Crystal record: Sr2Zn3InGe4 (P-4m2)

The starting structure is a calculated one from the Alexandria database (agm004511358).

How was it computed?
The geometry is from r2SCAN (VASP, 500 eV cutoff) under symmetry constraints. Single-point runs followed with the hybrid HSE06 (VASP) and the hybrid HSE12 (VASP). Values from the machine-learned potential PET-OMat-S follow a separate relaxation.

Computing times, on virtual CPUs of a shared Intel Xeon server
Method | k-points | One run
r2SCAN (VASP) | 7×7×3 | not given
r2SCAN (GPAW) | 7×7×3 | 7.4 min on 6 CPUs
rSCAN (GPAW) | 7×7×3 | 6 min on 6 CPUs
MN15-L (VASP) | 7×7×3 | not given
HSE06 (VASP) | 8×8×4 | not given
HSE12 (VASP) | 8×8×4 | not given
PET-OMat-S | n/a | under 1 s on 1 CPU
One run is the wall time to compute the 10-atom cell from scratch, at fixed geometry with those k-points, plus any analysis of its bands, orbitals and charges, which differs between methods. HSE06 (VASP) takes its exact exchange from every second k-point along each axis. HSE12 (VASP) takes its exact exchange from every second k-point along each axis.

HSE06 tends to make a metal's bands too wide and its moments too large, so a GGA is often nearer to measurement. HSE12 tends to make a metal's bands too wide and its moments too large, so a GGA is often nearer to measurement. HSE12 is a refit of the screened hybrid HSE06, with more exact exchange. The density of states is a broadened average over interpolated bands, and can be 20% or more from the value at the Fermi level itself.

Where are the atoms?
The crystal is tetragonal (P-4m2). Its primitive cell in extended XYZ format, in Å:
10
Lattice="4.4935 0 0 0 4.4935 0 0 0 10.6814" pbc="T T T"
Zn 0 0 0
Zn 0 2.247 6.646
Zn 2.247 0 4.036
Ge 2.247 2.247 5.341
Ge 0 0 5.341
Ge 0 2.247 9.139
Ge 2.247 0 1.542
Sr 0 2.247 2.819
Sr 2.247 0 7.863
In 2.247 2.247 0

What does the calculation predict?
Property | Method and value
Formation energy (eV/atom) | r2SCAN gives −0.386, PET-OMat-S gives −0.333
Bulk modulus (GPa) | PET-OMat-S gives 50
Density of states within 0.4 eV of E_F (states/eV per atom) | r2SCAN gives 0.21, HSE06 gives 0.16, HSE12 gives 0.14

What is known of its stability?
At 0 K, local-orbital LDA in the program SIESTA finds no imaginary vibration at the zone centre.